Relaxed structures: ZrMoSi

The crystal structure of ZrMoSi was changed from Pnma to Immm or P-62m. The composition was held, and the atoms and the lattice relaxed within each structure's symmetry.

ZrMoSi (Pnma), relaxed in r2SCAN+rVV10:
{"group": "Pnma", "cell": {"a": 6.979, "b": 3.511, "c": 8.204}, "sites": [["Mo", "4c", 0.1305, 0.25, 0.4388], ["Si", "4c", 0.2433, 0.75, 0.6368], ["Zr", "4c", 0.043, 0.25, 0.8322]]}

ZrMoSi (I4/mmm), relaxed in PBEsol:
{"group": "I4/mmm", "cell": {"a": 3.756, "c": 14.277}, "sites": [["Mo", "4c", 0, 0.5, 0], ["Si", "4e", 0, 0, 0.3692], ["Zr", "4e", 0, 0, 0.1745]]}

ZrMoSi (I4/mmm), relaxed in r2SCAN+rVV10:
{"group": "I4/mmm", "cell": {"a": 3.776, "c": 14.353}, "sites": [["Mo", "4c", 0, 0.5, 0], ["Si", "4e", 0, 0, 0.3692], ["Zr", "4e", 0, 0, 0.1743]]}

ZrMoSi (P-62m), relaxed in PBEsol:
{"group": "P-62m", "cell": {"a": 7.015, "c": 3.473}, "sites": [["Mo", "3g", 0, 0.7434, 0.5], ["Si", "1a", 0, 0, 0], ["Si", "2d", "1/3", "2/3", 0.5], ["Zr", "3f", 0, 0.3992, 0]]}

ZrMoSi (P-62m), relaxed in r2SCAN+rVV10:
{"group": "P-62m", "cell": {"a": 7.048, "c": 3.494}, "sites": [["Mo", "3g", 0, 0.7435, 0.5], ["Si", "1a", 0, 0, 0], ["Si", "2d", "1/3", "2/3", 0.5], ["Zr", "3f", 0, 0.3982, 0]]}
